Relaxed structures: Ti2HfCN2

In Ti2HfCN2, every Ti atom was replaced by Zr or Nb. Each began in the structure of Ti2HfCN2, and the atoms and the lattice relaxed within its symmetry.

Nb2HfCN2 (I4/mmm), relaxed in PBE (VASP):
{"group": "I4/mmm", "cell": {"a": 3.183, "c": 13.394}, "sites": [["C", "2b", 0, 0, 0.5], ["Hf", "2a", 0, 0, 0], ["N", "4e", 0, 0, 0.1671], ["Nb", "4e", 0, 0, 0.3351]]}

Zr2HfCN2 (I4/mmm), held on the lattice of Ti2HfCN2, relaxed in PBE (VASP):
{"group": "I4/mmm", "cell": {"a": 3.134, "c": 13.029}, "sites": [["C", "2b", 0, 0, 0.5], ["Hf", "2a", 0, 0, 0], ["N", "4e", 0, 0, 0.1659], ["Zr", "4e", 0, 0, 0.3338]]}
